Relaxed structures: Sn4Se3S5

Biaxial strain was applied to Sn4Se3S5 in the (001) plane. Positive strain is tensile. Indices refer to the conventional cell of the ordered crystal (Cm). On the hexagonal axes of the simpler crystal in which S and Se aren't told apart, (001) is of the type {0001}. The atoms and the rest of the lattice relaxed, so that the only stress is the imposed one.

Sn4Se3S5 (Cm), +0.75% biaxial strain in the (001) plane, relaxed in PBE+D3(BJ) (VASP):
{"group": "Cm", "cell": {"a": 13.014, "b": 7.522, "c": 5.854, "beta": 90.33}, "sites": [["S", "2a", 0.1661, 0.5, 0.748], ["S", "4b", 0.0844, 0.251, 0.2454], ["S", "4b", 0.4164, 0.2509, 0.7507], ["Se", "2a", 0.165, 0, 0.7213], ["Se", "2a", 0.3331, 0.5, 0.2748], ["Se", "2a", 0.3342, 0, 0.272], ["Sn", "2a", 0.0012, 0.5, 0.997], ["Sn", "2a", 0.4999, 0.5, 0.0013], ["Sn", "4b", 0.2495, 0.2514, 0.9967]]}

Sn4Se3S5 (Cm), +1.5% biaxial strain in the (001) plane, relaxed in PBE+D3(BJ) (VASP):
{"group": "Cm", "cell": {"a": 13.111, "b": 7.578, "c": 5.806, "beta": 90.3}, "sites": [["S", "2a", 0.1662, 0.5, 0.7476], ["S", "4b", 0.0843, 0.2509, 0.2457], ["S", "4b", 0.4164, 0.2509, 0.7503], ["Se", "2a", 0.1651, 0, 0.7206], ["Se", "2a", 0.3331, 0.5, 0.2754], ["Se", "2a", 0.3342, 0, 0.2726], ["Sn", "2a", 0.0013, 0.5, 0.9971], ["Sn", "2a", 0.4998, 0.5, 0.001], ["Sn", "4b", 0.2494, 0.2515, 0.9968]]}

Sn4Se3S5 (Cm), +2.25% biaxial strain in the (001) plane, relaxed in PBE+D3(BJ) (VASP):
{"group": "Cm", "cell": {"a": 13.208, "b": 7.634, "c": 5.754, "beta": 90.27}, "sites": [["S", "2a", 0.1662, 0.5, 0.747], ["S", "4b", 0.0843, 0.2509, 0.2461], ["S", "4b", 0.4165, 0.2508, 0.7498], ["Se", "2a", 0.1652, 0, 0.7197], ["Se", "2a", 0.3331, 0.5, 0.2762], ["Se", "2a", 0.3341, 0, 0.2734], ["Sn", "2a", 0.0013, 0.5, 0.9972], ["Sn", "2a", 0.4998, 0.5, 0.0007], ["Sn", "4b", 0.2494, 0.2516, 0.9969]]}

Sn4Se3S5 (Cm), +2.25% biaxial strain in the (001) plane, other dimensions held, relaxed in PBE+D3(BJ) (VASP):
{"group": "Cm", "cell": {"a": 13.208, "b": 7.634, "c": 5.901, "beta": 90.35}, "sites": [["S", "2a", 0.1662, 0.5, 0.7529], ["S", "4b", 0.0845, 0.2506, 0.2405], ["S", "4b", 0.4162, 0.2508, 0.7554], ["Se", "2a", 0.1652, 0, 0.7256], ["Se", "2a", 0.3333, 0.5, 0.2703], ["Se", "2a", 0.3341, 0, 0.2677], ["Sn", "2a", 0.0012, 0.5, 0.9974], ["Sn", "2a", 0.4999, 0.5, 0.0005], ["Sn", "4b", 0.2494, 0.2515, 0.9969]]}
